Relaxed structures: B3As2Sb

In B3As2Sb, one As atom in 8 (site 1 of 2) was replaced by Se or Sn. All runs used one cell of 24 atoms, in which the atoms and the lattice relaxed.

Se substituting for As (site 1 of 2) in B3As2Sb (P3m1), 1 in 8, relaxed in r2SCAN (VASP):
{"group": "P3m1", "cell": {"a": 7.038, "c": 8.557}, "sites": [["As", "1c", "2/3", "1/3", 0.6747], ["As", "3d", 0.1672, 0.3343, 0.6746], ["As", "3d", 0.5, 0, 0.9958], ["B", "1a", 0, 0, 0.2344], ["B", "1b", "1/3", "2/3", 0.5981], ["B", "1c", "2/3", "1/3", 0.917], ["B", "3d", 0.0003, 0.5001, 0.2349], ["B", "3d", 0.1755, 0.3509, 0.9158], ["B", "3d", 0.3325, 0.1663, 0.5987], ["Sb", "1b", "1/3", "2/3", 0.3311], ["Sb", "3d", 0.3339, 0.167, 0.331], ["Se", "1a", 0, 0, 0.9925]]}

Se substituting for As (site 1 of 2) in B3As2Sb (P3m1), 1 in 8, relaxed in PBEsol (VASP):
{"group": "P3m1", "cell": {"a": 7.014, "c": 8.528}, "sites": [["As", "1c", "2/3", "1/3", 0.6742], ["As", "3d", 0.167, 0.3339, 0.6743], ["As", "3d", 0.5003, 0.0006, 0.9956], ["B", "1a", 0, 0, 0.2331], ["B", "1b", "1/3", "2/3", 0.5989], ["B", "1c", "2/3", "1/3", 0.9173], ["B", "3d", 0.0002, 0.5001, 0.235], ["B", "3d", 0.1743, 0.3485, 0.9162], ["B", "3d", 0.3323, 0.1661, 0.5986], ["Sb", "1b", "1/3", "2/3", 0.3319], ["Sb", "3d", 0.3337, 0.1669, 0.3314], ["Se", "1a", 0, 0, 0.9915]]}

Sn substituting for As (site 1 of 2) in B3As2Sb (P3m1), 1 in 8, relaxed in r2SCAN (VASP):
{"group": "P3m1", "cell": {"a": 7.042, "c": 8.684}, "sites": [["As", "1c", "2/3", "1/3", 0.6796], ["As", "3d", 0.0022, 0.5011, 0.9938], ["As", "3d", 0.169, 0.338, 0.6736], ["B", "1a", 0, 0, 0.2507], ["B", "1b", "1/3", "2/3", 0.5891], ["B", "1c", "2/3", "1/3", 0.9172], ["B", "3d", 0.1746, 0.3491, 0.911], ["B", "3d", 0.3368, 0.1684, 0.6002], ["B", "3d", 0.5003, 0.0006, 0.2312], ["Sb", "1b", "1/3", "2/3", 0.328], ["Sb", "3d", 0.3361, 0.168, 0.3363], ["Sn", "1a", 0, 0, 0.9967]]}

Sn substituting for As (site 1 of 2) in B3As2Sb (P3m1), 1 in 8, relaxed in PBEsol (VASP):
{"group": "P3m1", "cell": {"a": 7.016, "c": 8.661}, "sites": [["As", "1c", "2/3", "1/3", 0.6795], ["As", "3d", 0.0019, 0.501, 0.9936], ["As", "3d", 0.1689, 0.3379, 0.6733], ["B", "1a", 0, 0, 0.2503], ["B", "1b", "1/3", "2/3", 0.589], ["B", "1c", "2/3", "1/3", 0.9175], ["B", "3d", 0.1746, 0.3492, 0.911], ["B", "3d", 0.3366, 0.1683, 0.6004], ["B", "3d", 0.5004, 0.0008, 0.231], ["Sb", "1b", "1/3", "2/3", 0.3283], ["Sb", "3d", 0.3363, 0.1682, 0.337], ["Sn", "1a", 0, 0, 0.9964]]}
